Relaxed structures: GaSe2

A uniaxial stress strained GaSe2 along [100]. Positive strain is tensile. The atoms and the rest of the lattice relaxed, so that the only stress is the imposed one.

GaSe2 (P1), relaxed in HSE06 (VASP):
6
Lattice="3.8832 0.2183 -0.2531 1.0368 0.0416 -6.3088 0.7209 6.7241 -2.7141" pbc="T T T"
Se 2.115 4.681 -8.088
Ga 4.906 0.271 -6.559
Se 2.869 1.71 -6.448
Ga 2.374 5.067 -5.762
Se 4.279 6.636 -5.384
Se 2.551 3.019 -4.509

GaSe2 (P1), relaxed in PBEsol (GPAW):
6
Lattice="3.8489 0 -0.0007 0.6521 -0.0825 -5.8253 0.1975 6.3683 -2.4205" pbc="T T T"
Se 2.541 1.448 -5.744
Ga 1.854 4.667 -5.218
Se 3.783 6.208 -4.904
Se 1.853 2.767 -3.736
Ga 4.031 6.365 -2.448
Se 0.534 4.14 -1.652

GaSe2 (P1), relaxed in r2SCAN (VASP):
6
Lattice="3.8789 0.0953 -0.1336 0.8561 -0.0327 -6.1293 0.4401 6.5795 -2.5839" pbc="T T T"
Se 1.677 4.436 -7.834
Se 2.742 1.575 -6.182
Ga 2.07 4.875 -5.526
Se 4.003 6.41 -5.147
Se 2.208 2.855 -4.23
Ga 3.876 0.108 -0.139

GaSe2 (P1), +0.8% uniaxial strain along [100], relaxed in HSE06 (VASP):
6
Lattice="3.9084 0.1856 -0.2172 0.9833 0.026 -6.265 0.6399 6.6704 -2.6846" pbc="T T T"
Se 2.003 4.613 -8.025
Ga 4.878 0.225 -6.482
Se 2.842 1.671 -6.382
Ga 2.291 5.011 -5.704
Se 4.219 6.56 -5.32
Se 2.46 2.968 -4.442

GaSe2 (P1), +0.8% uniaxial strain along [100], relaxed in PBEsol (GPAW):
6
Lattice="3.8797 -0.0003 -0.0062 0.6655 -0.0745 -5.8276 0.2019 6.349 -2.4298" pbc="T T T"
Se 2.571 1.446 -5.749
Ga 1.872 4.661 -5.228
Se 3.817 6.192 -4.92
Se 1.872 2.764 -3.741
Ga 4.069 6.347 -2.466
Se 0.541 4.123 -1.659

GaSe2 (P1), +0.8% uniaxial strain along [100], relaxed in r2SCAN (VASP):
6
Lattice="3.9098 0.0877 -0.1286 0.8519 -0.0287 -6.1209 0.4235 6.554 -2.5858" pbc="T T T"
Se 1.664 4.416 -7.829
Se 2.759 1.566 -6.168
Ga 2.056 4.86 -5.521
Se 4.012 6.383 -5.144
Se 2.207 2.844 -4.22
Ga 0.001 0.014 -0.008

GaSe2 (P1), +1.6% uniaxial strain along [100], relaxed in HSE06 (VASP):
6
Lattice="3.9386 0.1796 -0.2125 0.9783 0.0282 -6.2602 0.6238 6.657 -2.6856" pbc="T T T"
Se 1.987 4.606 -8.021
Ga 4.901 0.223 -6.474
Se 2.853 1.664 -6.373
Ga 2.284 5.002 -5.701
Se 4.231 6.542 -5.316
Se 2.461 2.961 -4.437

GaSe2 (P1), +1.6% uniaxial strain along [100], relaxed in PBEsol (GPAW):
6
Lattice="3.9105 0.0005 -0.0118 0.6789 -0.0663 -5.8308 0.2082 6.3311 -2.4396" pbc="T T T"
Se 2.6 1.445 -5.757
Ga 1.893 4.657 -5.238
Se 3.854 6.178 -4.935
Se 1.896 2.76 -3.75
Se 0.55 4.11 -1.666
Ga 3.898 0.002 -0.043

GaSe2 (P1), +1.6% uniaxial strain along [100], relaxed in r2SCAN (VASP):
6
Lattice="3.9408 0.0875 -0.131 0.859 -0.0225 -6.1226 0.4239 6.5392 -2.5928" pbc="T T T"
Se 1.674 4.411 -7.835
Se 2.782 1.564 -6.172
Ga 2.069 4.856 -5.529
Se 4.042 6.37 -5.153
Se 2.222 2.842 -4.225
Ga 0.003 0.015 -0.01

GaSe2 (P1), +2.4% uniaxial strain along [100], relaxed in HSE06 (VASP):
6
Lattice="3.9688 0.1746 -0.2059 0.9709 0.0309 -6.2499 0.6085 6.6412 -2.6842" pbc="T T T"
Se 1.971 4.595 -8.01
Ga 4.922 0.223 -6.46
Se 2.859 1.656 -6.359
Ga 2.28 4.994 -5.691
Se 4.244 6.523 -5.309
Se 2.457 2.955 -4.424

GaSe2 (P1), +2.4% uniaxial strain along [100], relaxed in PBEsol (GPAW):
6
Lattice="3.9413 0.0006 -0.0176 0.6926 -0.0578 -5.8341 0.2134 6.3119 -2.4499" pbc="T T T"
Se 2.63 1.444 -5.765
Ga 1.911 4.652 -5.249
Se 3.889 6.163 -4.951
Se 1.918 2.757 -3.758
Se 0.558 4.094 -1.674
Ga 3.93 0.004 -0.05

GaSe2 (P1), +2.4% uniaxial strain along [100], relaxed in r2SCAN (VASP):
6
Lattice="3.9719 0.0876 -0.1355 0.8691 -0.0159 -6.128 0.4262 6.5255 -2.6017" pbc="T T T"
Se 1.689 4.407 -7.845
Se 2.807 1.562 -6.181
Ga 2.083 4.854 -5.54
Se 4.075 6.359 -5.167
Se 2.244 2.84 -4.235
Ga 0.003 0.017 -0.011

GaSe2 (P1), +2.4% uniaxial strain along [100], other dimensions held, relaxed in HSE06 (VASP):
6
Lattice="3.9731 0.2125 -0.2455 1.0318 0.0372 -6.2861 0.6988 6.7094 -2.7006" pbc="T T T"
Se 2.112 4.678 -8.055
Ga 4.987 0.274 -6.535
Se 2.909 1.69 -6.419
Ga 2.384 5.056 -5.731
Se 4.341 6.602 -5.361
Se 2.56 3.002 -4.485

GaSe2 (P1), +2.4% uniaxial strain along [100], other dimensions held, relaxed in PBEsol (GPAW):
6
Lattice="3.9413 -0.0003 -0.0007 0.6675 -0.0827 -5.8253 0.2016 6.3679 -2.4204" pbc="T T T"
Se 2.59 1.435 -5.746
Ga 1.89 4.675 -5.213
Se 3.869 6.19 -4.899
Se 1.908 2.761 -3.746
Se 0.568 4.154 -1.651
Ga 3.917 0.009 -0.025

GaSe2 (P1), +2.4% uniaxial strain along [100], other dimensions held, relaxed in r2SCAN (VASP):
6
Lattice="3.9723 0.097 -0.1374 0.8727 -0.0319 -6.1301 0.4442 6.5772 -2.5847" pbc="T T T"
Se 1.713 4.45 -7.831
Se 2.801 1.564 -6.186
Ga 2.103 4.881 -5.523
Se 4.091 6.393 -5.148
Se 2.264 2.851 -4.24
Ga 3.97 0.121 -0.146
